Relaxed structures: Mg4Rh2PtAu

One point defect at a time was put into Mg4Rh2PtAu: Rh vacancy; Pt vacancy. The perfect cell has 32 atoms. Its lattice was held, and the atoms relaxed.

A neutral Rh vacancy in Mg4Rh2PtAu (R-3m), 32-atom cell, relaxed in r2SCAN:
{"group": "R3m", "cell": {"a": 8.849, "c": 21.677}, "sites": [["Au", "3a", 0, 0, 0.5], ["Au", "9b", 0.1683, 0.3366, 0.8342], ["Mg", "3a", 0, 0, 0.1228], ["Mg", "3a", 0, 0, 0.3734], ["Mg", "3a", 0, 0, 0.6292], ["Mg", "3a", 0, 0, 0.8771], ["Mg", "9b", 0.0008, 0.5004, 0.6271], ["Mg", "9b", 0.0014, 0.5007, 0.3731], ["Mg", "9b", 0.1671, 0.3341, 0.2102], ["Mg", "9b", 0.1688, 0.3376, 0.4556], ["Pt", "3a", 0, 0, 0.0002], ["Pt", "9b", 0.0025, 0.5013, 0.9993], ["Rh", "3a", 0, 0, 0.2487], ["Rh", "9b", 0.0001, 0.5001, 0.2488], ["Rh", "9b", 0.1668, 0.3335, 0.0842]]}

A neutral Rh vacancy in Mg4Rh2PtAu (R-3m), 32-atom cell, relaxed in PBEsol:
{"group": "R3m", "cell": {"a": 8.826, "c": 21.616}, "sites": [["Au", "3a", 0, 0, 0.5], ["Au", "9b", 0.1688, 0.3375, 0.8344], ["Mg", "3a", 0, 0, 0.1228], ["Mg", "3a", 0, 0, 0.3735], ["Mg", "3a", 0, 0, 0.6294], ["Mg", "3a", 0, 0, 0.8766], ["Mg", "9b", 0.001, 0.5005, 0.627], ["Mg", "9b", 0.0022, 0.5011, 0.3733], ["Mg", "9b", 0.1672, 0.3345, 0.2101], ["Mg", "9b", 0.1693, 0.3387, 0.4556], ["Pt", "3a", 0, 0, 0.0001], ["Pt", "9b", 0.0033, 0.5017, 0.9991], ["Rh", "3a", 0, 0, 0.2488], ["Rh", "9b", 0.0001, 0.5001, 0.2489], ["Rh", "9b", 0.1668, 0.3336, 0.0842]]}

A neutral Pt vacancy in Mg4Rh2PtAu (R-3m), 32-atom cell, relaxed in r2SCAN:
{"group": "R-3m", "cell": {"a": 8.849, "c": 21.677}, "sites": [["Au", "3b", 0, 0, 0.5], ["Au", "9d", 0, 0.5, 0.5], ["Mg", "6c", 0, 0, 0.1191], ["Mg", "6c", 0, 0, 0.372], ["Mg", "18h", 0.0025, 0.5012, 0.8773], ["Mg", "18h", 0.0054, 0.5027, 0.6278], ["Pt", "9e", 0, 0.5, 0], ["Rh", "6c", 0, 0, 0.2488], ["Rh", "18h", 0.0042, 0.5021, 0.2479]]}

A neutral Pt vacancy in Mg4Rh2PtAu (R-3m), 32-atom cell, relaxed in PBEsol:
{"group": "R-3m", "cell": {"a": 8.826, "c": 21.616}, "sites": [["Au", "3b", 0, 0, 0.5], ["Au", "9d", 0, 0.5, 0.5], ["Mg", "6c", 0, 0, 0.1189], ["Mg", "6c", 0, 0, 0.3721], ["Mg", "18h", 0.0025, 0.5013, 0.8772], ["Mg", "18h", 0.0063, 0.5031, 0.6278], ["Pt", "9e", 0, 0.5, 0], ["Rh", "6c", 0, 0, 0.2488], ["Rh", "18h", 0.005, 0.5025, 0.2478]]}
